Relaxed structures: YNbO4

In YNbO4, one O atom in 16 (3-fold site) was replaced by P, S or Se. All runs used one cell of 24 atoms, in which the atoms and the lattice relaxed.

YNbO4 (C2/c), relaxed in r2SCAN+rVV10:
{"group": "C2/c", "cell": {"a": 7.055, "b": 10.932, "c": 5.078, "beta": 131.7}, "sites": [["Nb", "4e", 0, 0.3924, 0.75], ["O", "8f", 0.1609, 0.2889, 0.6627], ["O", "8f", 0.2463, 0.4681, 0.2036], ["Y", "4e", 0, 0.1287, 0.25]]}

P substituting for O (3-fold site) in YNbO4 (C2/c), 1 in 16, spin-polarized, relaxed in HSE06:
24
Lattice="0.0411 -5.7141 -3.9457 -0.3135 5.5437 -3.683 7.1887 -0.227 -0.0625" pbc="T T T"
O 4.613 -0.78 -6.893
O 0.47 -0.407 -6.617
O 0.881 2.086 -6.026
P 1.923 -2.883 -5.071
O 2.557 0.07 -5.073
O 5.691 3.067 -5.074
Y 4.409 -1.672 -4.855
Nb 0.549 -0.93 -4.767
O 6.016 0.152 -4.661
Y 0.705 3.959 -4.644
O 6.439 -2.461 -4.466
O 2.88 3.011 -4.39
O 4.12 -3.57 -3.327
Nb 2.555 -4.533 -3.134
Y 6.293 -4.352 -3.069
O 0.431 2.257 -3.112
O 0.946 -0.397 -3.001
Y 2.708 1.106 -3.02
Nb 6.115 0.996 -2.865
O 4.343 -0.563 -2.771
O 4.728 2.122 -2.52
O 6.365 0.251 -1.188
Nb 4.585 -1.362 -0.973
O 2.675 0.063 -0.775

P substituting for O (3-fold site) in YNbO4 (C2/c), 1 in 16, spin-polarized, relaxed in PBEsol:
24
Lattice="0.0308 -5.6841 -3.9477 -0.2951 5.5001 -3.6646 7.132 -0.2089 -0.0686" pbc="T T T"
O 4.559 -0.746 -6.871
O 0.482 -0.407 -6.637
O 0.902 2.082 -6.005
P 1.838 -2.907 -5.088
O 2.548 0.048 -5.054
O 5.675 3.014 -5.041
Y 4.328 -1.673 -4.853
Nb 0.544 -0.926 -4.765
O 5.973 0.172 -4.677
Y 0.714 3.938 -4.632
O 6.351 -2.43 -4.44
O 2.859 2.974 -4.367
O 4.092 -3.513 -3.334
Nb 2.541 -4.521 -3.148
Y 6.25 -4.3 -3.087
O 0.477 2.25 -3.057
O 0.932 -0.392 -2.98
Y 2.695 1.092 -3.013
Nb 6.069 0.991 -2.868
O 4.335 -0.551 -2.791
O 4.688 2.138 -2.488
O 6.321 0.232 -1.183
Nb 4.549 -1.338 -0.973
O 2.69 0.057 -0.818

P substituting for O (3-fold site) in YNbO4 (C2/c), 1 in 16, spin-polarized, relaxed in r2SCAN:
24
Lattice="0.0313 -5.7175 -3.9465 -0.2974 5.5514 -3.6908 7.2113 -0.2098 -0.0695" pbc="T T T"
O 4.629 -0.751 -6.909
O 0.471 -0.403 -6.629
O 0.894 2.099 -6.034
P 1.931 -2.875 -5.082
O 2.587 0.082 -5.079
O 5.727 3.065 -5.085
Y 4.417 -1.656 -4.867
Nb 0.557 -0.945 -4.775
O 6.024 0.175 -4.673
Y 0.712 3.981 -4.654
O 6.446 -2.452 -4.471
O 2.89 3.014 -4.403
O 4.136 -3.543 -3.33
Nb 2.57 -4.528 -3.128
Y 6.308 -4.339 -3.076
O 0.45 2.267 -3.121
O 0.96 -0.396 -3.002
Y 2.719 1.113 -3.024
Nb 6.141 1.023 -2.879
O 4.353 -0.555 -2.777
O 4.74 2.153 -2.52
O 6.405 0.255 -1.202
Nb 4.592 -1.364 -0.981
O 2.685 0.068 -0.779

P substituting for O (3-fold site) in YNbO4 (C2/c), 1 in 16, spin-polarized, relaxed in r2SCAN+rVV10:
24
Lattice="0.0171 -5.6824 -3.948 -0.2929 5.5179 -3.6942 7.1709 -0.198 -0.0592" pbc="T T T"
O 4.566 -0.721 -6.901
O 0.465 -0.398 -6.647
O 0.896 2.08 -6.019
P 1.901 -2.868 -5.063
O 2.554 0.06 -5.067
O 5.692 3.045 -5.083
Y 4.384 -1.646 -4.866
Nb 0.551 -0.914 -4.782
O 5.983 0.181 -4.675
Y 0.7 3.963 -4.661
O 6.416 -2.436 -4.474
O 2.871 2.994 -4.402
O 4.111 -3.5 -3.32
Nb 2.56 -4.507 -3.13
Y 6.271 -4.297 -3.069
O 0.443 2.258 -3.125
O 0.925 -0.377 -2.995
Y 2.698 1.117 -3.026
Nb 6.105 1.017 -2.869
O 4.336 -0.544 -2.781
O 4.711 2.159 -2.508
O 6.358 0.252 -1.184
Nb 4.56 -1.339 -0.974
O 2.683 0.072 -0.797

S substituting for O (3-fold site) in YNbO4 (C2/c), 1 in 16, relaxed in HSE06:
24
Lattice="-0.0503 -5.6885 -3.9296 -0.2734 5.5381 -3.7041 7.1861 -0.1438 -0.0143" pbc="T T T"
O 4.528 -0.702 -6.871
O 0.431 -0.433 -6.572
O 2.564 0.175 -5.061
O 5.662 3.143 -5.071
S 2.04 -2.745 -5.035
Y 4.38 -1.592 -4.786
Nb 0.513 -1.003 -4.761
Y 0.654 4.01 -4.655
O 6.001 0.181 -4.62
O 6.42 -2.43 -4.437
O 2.826 3.079 -4.372
O 4.125 -3.504 -3.232
O 0.356 2.231 -3.246
Nb 2.555 -4.458 -3.057
Y 6.235 -4.308 -2.997
O 0.928 -0.406 -3.017
Y 2.618 1.183 -2.99
Nb 6.095 1.061 -2.831
O 4.295 -0.488 -2.721
O 4.697 2.181 -2.497
O 1.143 -3.412 -2.416
O 6.411 0.32 -1.148
Nb 4.509 -1.306 -0.936
O 2.634 0.157 -0.74

S substituting for O (3-fold site) in YNbO4 (C2/c), 1 in 16, relaxed in PBEsol:
24
Lattice="-0.0603 -5.6403 -3.9381 -0.2716 5.4902 -3.7115 7.1189 -0.1365 -0.0039" pbc="T T T"
O 4.427 -0.652 -6.86
Nb 2.267 1.043 -6.782
O 0.439 -0.421 -6.621
O 5.615 3.095 -5.073
S 1.987 -2.756 -5.02
O 2.51 0.142 -5.042
Y 4.322 -1.587 -4.795
Nb 0.514 -0.965 -4.778
Y 0.648 3.973 -4.672
O 5.939 0.193 -4.646
O 6.352 -2.415 -4.432
O 2.793 3.039 -4.369
O 4.087 -3.44 -3.229
O 0.369 2.217 -3.247
Y 6.18 -4.251 -2.997
O 0.888 -0.391 -3
Y 2.586 1.18 -2.994
Nb 6.032 1.041 -2.826
O 4.273 -0.475 -2.746
O 4.646 2.197 -2.478
O 1.141 -3.378 -2.4
O 6.325 0.296 -1.121
Nb 4.467 -1.271 -0.932
O 2.635 0.146 -0.786

S substituting for O (3-fold site) in YNbO4 (C2/c), 1 in 16, relaxed in r2SCAN:
24
Lattice="-0.0563 -5.6876 -3.9302 -0.2607 5.5443 -3.7155 7.2138 -0.1311 -0.0219" pbc="T T T"
O 4.548 -0.676 -6.89
O 0.433 -0.425 -6.586
O 2.6 0.185 -5.069
O 5.703 3.141 -5.091
S 2.048 -2.736 -5.044
Y 4.395 -1.578 -4.801
Nb 0.514 -1.01 -4.77
Y 0.664 4.027 -4.67
O 6.018 0.199 -4.633
O 6.437 -2.43 -4.452
O 2.838 3.077 -4.389
O 0.372 2.243 -3.253
O 4.145 -3.477 -3.238
Nb 2.572 -4.451 -3.055
Y 6.257 -4.295 -3.001
O 0.937 -0.4 -3.021
Y 2.633 1.187 -2.998
Nb 6.127 1.085 -2.843
O 4.309 -0.481 -2.729
O 4.713 2.21 -2.504
O 1.143 -3.404 -2.414
O 6.451 0.326 -1.157
Nb 4.521 -1.311 -0.944
O 2.643 0.16 -0.746

S substituting for O (3-fold site) in YNbO4 (C2/c), 1 in 16, relaxed in r2SCAN+rVV10:
24
Lattice="-0.0586 -5.6583 -3.9289 -0.2644 5.5154 -3.7138 7.1759 -0.1321 -0.0146" pbc="T T T"
O 4.497 -0.658 -6.875
O 0.434 -0.422 -6.597
O 2.566 0.166 -5.055
O 5.671 3.114 -5.08
S 2.02 -2.74 -5.028
Y 4.361 -1.575 -4.796
Nb 0.51 -0.99 -4.771
Y 0.658 4.004 -4.671
O 5.986 0.2 -4.635
O 6.4 -2.422 -4.446
O 2.821 3.053 -4.384
O 4.122 -3.448 -3.226
O 0.374 2.232 -3.248
Nb 2.563 -4.439 -3.055
Y 6.227 -4.266 -2.996
O 0.914 -0.394 -3.011
Y 2.614 1.183 -2.996
Nb 6.09 1.073 -2.835
O 4.296 -0.477 -2.733
O 4.685 2.209 -2.495
O 1.144 -3.388 -2.401
O 6.402 0.314 -1.143
Nb 4.5 -1.296 -0.939
O 2.645 0.153 -0.76

Se substituting for O (3-fold site) in YNbO4 (C2/c), 1 in 16, relaxed in HSE06:
24
Lattice="0.0099 -5.7321 -3.9621 -0.353 5.5651 -3.7076 7.2294 -0.2337 0.0019" pbc="T T T"
O 4.574 -0.809 -6.868
O 0.42 -0.431 -6.627
Se 1.999 -2.836 -5.087
O 2.507 0.115 -5.077
O 5.653 3.121 -5.076
Y 4.441 -1.693 -4.79
Nb 0.478 -0.921 -4.776
Y 0.645 3.979 -4.665
O 6.027 0.103 -4.643
O 6.467 -2.489 -4.42
O 2.829 3.036 -4.378
O 0.288 2.231 -3.286
O 4.189 -3.627 -3.24
Nb 2.593 -4.539 -3.088
Y 6.324 -4.405 -3.025
O 0.916 -0.406 -3.007
Y 2.662 1.103 -3.026
Nb 6.081 0.985 -2.823
O 4.336 -0.555 -2.738
O 4.698 2.123 -2.499
O 1.195 -3.468 -2.395
O 6.389 0.285 -1.129
Nb 4.585 -1.361 -0.916
O 2.693 0.088 -0.725

Se substituting for O (3-fold site) in YNbO4 (C2/c), 1 in 16, relaxed in PBEsol:
24
Lattice="-0.0105 -5.6811 -3.9759 -0.3356 5.5084 -3.7119 7.159 -0.2097 0.0072" pbc="T T T"
O 4.487 -0.754 -6.872
Nb 2.238 0.99 -6.815
O 0.429 -0.429 -6.675
O 0.856 2.074 -6.087
Se 1.925 -2.85 -5.078
O 2.486 0.075 -5.066
O 5.616 3.073 -5.083
Y 4.36 -1.67 -4.808
Nb 0.467 -0.889 -4.792
O 5.953 0.134 -4.674
Y 0.642 3.949 -4.679
O 6.38 -2.452 -4.418
O 2.799 2.995 -4.371
O 0.318 2.204 -3.29
O 4.146 -3.547 -3.245
Y 6.263 -4.328 -3.036
O 0.886 -0.398 -2.996
Y 2.629 1.105 -3.033
O 4.31 -0.534 -2.763
Nb 6.02 0.981 -2.823
O 4.651 2.151 -2.476
O 6.327 0.273 -1.113
Nb 4.532 -1.32 -0.916
O 2.698 0.087 -0.772

Se substituting for O (3-fold site) in YNbO4 (C2/c), 1 in 16, relaxed in r2SCAN:
24
Lattice="-0.0047 -5.7268 -3.9664 -0.3316 5.5655 -3.7208 7.247 -0.2099 -0.0056" pbc="T T T"
O 4.586 -0.774 -6.896
O 0.423 -0.424 -6.646
Se 1.994 -2.828 -5.096
O 2.551 0.121 -5.089
O 5.688 3.118 -5.103
Y 4.437 -1.666 -4.812
Nb 0.474 -0.927 -4.789
O 6.032 0.134 -4.661
Y 0.651 4.001 -4.683
O 6.467 -2.472 -4.434
O 2.841 3.033 -4.396
O 4.197 -3.588 -3.252
O 0.309 2.24 -3.296
Nb 2.603 -4.528 -3.086
Y 6.332 -4.374 -3.03
O 0.925 -0.399 -3.014
Y 2.673 1.113 -3.037
Nb 6.108 1.014 -2.836
O 4.345 -0.541 -2.748
O 4.713 2.158 -2.499
O 1.191 -3.459 -2.389
O 6.434 0.293 -1.14
Nb 4.584 -1.357 -0.927
O 2.702 0.092 -0.733

Se substituting for O (3-fold site) in YNbO4 (C2/c), 1 in 16, relaxed in r2SCAN+rVV10:
24
Lattice="-0.0117 -5.6939 -3.9646 -0.329 5.5337 -3.7199 7.2094 -0.2038 0.0001" pbc="T T T"
O 4.54 -0.749 -6.887
Nb 2.267 1.022 -6.803
O 0.423 -0.423 -6.655
O 0.864 2.092 -6.092
Se 1.959 -2.832 -5.079
O 2.529 0.101 -5.078
O 5.66 3.093 -5.097
Y 4.395 -1.655 -4.812
Nb 0.466 -0.909 -4.791
O 5.995 0.146 -4.664
Y 0.645 3.982 -4.684
O 6.424 -2.453 -4.428
O 2.827 3.011 -4.39
O 0.315 2.228 -3.293
O 4.172 -3.549 -3.241
Y 6.301 -4.335 -3.026
O 0.904 -0.392 -3.009
Y 2.656 1.112 -3.036
O 4.331 -0.533 -2.751
Nb 6.076 1.011 -2.829
O 4.688 2.163 -2.487
O 6.394 0.286 -1.131
Nb 4.559 -1.339 -0.923
O 2.705 0.09 -0.748
